Relaxed structures: Cs2Ca2PAs

In Cs2Ca2PAs, every Ca atom was replaced by Ba or Eu. Each began in the structure of Cs2Ca2PAs, and the atoms and the lattice relaxed within its symmetry.

Cs2Ca2PAs (P4mm), relaxed in PBEsol (VASP):
{"group": "P4mm", "cell": {"a": 5.081, "c": 8.055}, "sites": [["As", "1a", 0, 0, 0.4503], ["Ca", "2c", 0, 0.5, 0.6352], ["Cs", "1a", 0, 0, 0.0028], ["Cs", "1b", 0.5, 0.5, 0.2565], ["P", "1b", 0.5, 0.5, 0.8045]]}

Cs2Ca2PAs (P4mm), relaxed in AM05 (Quantum ESPRESSO):
{"group": "P4mm", "cell": {"a": 5.106, "c": 8.126}, "sites": [["As", "1a", 0, 0, 0.4528], ["Ca", "2c", 0, 0.5, 0.6348], ["Cs", "1a", 0, 0, 0.001], ["Cs", "1b", 0.5, 0.5, 0.2594], ["P", "1b", 0.5, 0.5, 0.8018]]}

Cs2Ba2PAs (P4mm), unstable to distortion according to a learned potential, relaxed in AM05 (Quantum ESPRESSO):
{"group": "P4mm", "cell": {"a": 5.619, "c": 8.213}, "sites": [["As", "1a", 0, 0, 0.4352], ["Ba", "2c", 0, 0.5, 0.6356], ["Cs", "1a", 0, 0, 0.0132], ["Cs", "1b", 0.5, 0.5, 0.2442], ["P", "1b", 0.5, 0.5, 0.8206]]}

Cs2Eu2PAs (P4mm), spin-polarized, relaxed in r2SCAN (VASP):
{"group": "P4mm", "cell": {"a": 5.268, "c": 8.258}, "sites": [["As", "1a", 0, 0, 0.4469], ["Cs", "1a", 0, 0, 0.0068], ["Cs", "1b", 0.5, 0.5, 0.252], ["Eu", "2c", 0, 0.5, 0.6359], ["P", "1b", 0.5, 0.5, 0.8071]]}

Cs2Eu2PAs (P4mm), held on the lattice of Cs2Ca2PAs, spin-polarized, relaxed in PBEsol (VASP):
{"group": "P4mm", "cell": {"a": 5.08, "c": 8.061}, "sites": [["As", "1a", 0, 0, 0.4396], ["Cs", "1a", 0, 0, 0.0046], ["Cs", "1b", 0.5, 0.5, 0.2525], ["Eu", "2c", 0, 0.5, 0.6367], ["P", "1b", 0.5, 0.5, 0.8145]]}
